Relaxed structures: ZrIr4In

In ZrIr4In, every In atom was replaced by Ga or Hg. Each began in the structure of ZrIr4In, and the atoms and the lattice relaxed within its symmetry.

ZrIr4Hg (F-43m), held on the lattice of ZrIr4In, relaxed in LDA (GPAW):
{"group": "F-43m", "cell": {"a": 7.293}, "sites": [["Hg", "4b", 0, 0, 0.5], ["Ir", "16e", 0.1253, 0.1253, 0.1253], ["Zr", "4d", 0.25, 0.25, 0.75]]}
